Orthorhombic Cs2PbSnI6 from first principles

The starting structure is that of CsPbBr3 (Pnma), with Br replaced by I and half of the Pb replaced by Sn in one ordered arrangement.

How was it computed?
We optimised the atoms and lattice with plane-wave LDA in VASP, keeping the symmetry. We then ran the hybrid HSE06@PBE (GPAW) on the result.

Computing times, on virtual CPUs of a shared server
Method | k-points | One run
LDA (VASP) | 5×1×2 | not given
MS2 (GPAW) | 5×1×2 | 42 min on 8 CPUs
HSE06@PBE (GPAW) | 3×1×1 | 94 s on 6 CPUs
One run is the wall time to compute the 20-atom cell from scratch, at fixed geometry with those k-points, plus any analysis of its bands, orbitals and charges, which differs between methods.

The HSE06@PBE k-mesh misses a band edge, which was reached by a step of 0.15 eV along the LDA bands. Spin-orbit coupling is left out of the properties listed below, though the crystal holds I and Pb. The formation energy's elemental references include the I2 molecule. A review of the runs doubts the band gap from LDA (VASP), MS2 (GPAW) and HSE06@PBE (GPAW), as the k-points may have missed a band edge, or a crossing of bands.

Where are the atoms?
data_Cs2PbSnI6
_symmetry_space_group_name_H-M 'Pmc21'
_symmetry_Int_Tables_number 26
_cell_length_a 4.654
_cell_length_b 17.235
_cell_length_c 10.162
_cell_angle_alpha 90
_cell_angle_beta 90
_cell_angle_gamma 90
loop_
_atom_site_label
_atom_site_fract_x
_atom_site_fract_y
_atom_site_fract_z
Sn1 0.5 0.1889 0.3399
I1 0.5 0.3655 0.4633
I2 0 0.5341 0.3014
I3 0.5 0.2473 0.8437
I4 0 0.2494 0.1608
I5 0 0.1332 0.5321
I6 0.5 0.0365 0.2005
Cs1 0.5 0.421 0.0835
Cs2 0 0.0783 0.9162
Pb1 0 0.6899 0.1588

What does the calculation predict?
Property | LDA | HSE06@PBE
Band gap (eV) | 1.99 | 2.70
Formation energy (eV/atom) | −1.302 | n/a
Volume per atom (Å³) | 40.76 | n/a
Bulk modulus (GPa) | 18 | n/a

In LDA the gap is indirect; the valence edge is mainly I p and Sn s.

What has been measured?
The measured band gap is 1.35 eV (Kuan et al., 2021; one of 2 reports; on samples of about this composition whose sites are disordered), while HSE06@PBE gives 2.70 eV.

What is known of its stability?
At 0 K, LDA finds no imaginary vibration at the zone centre.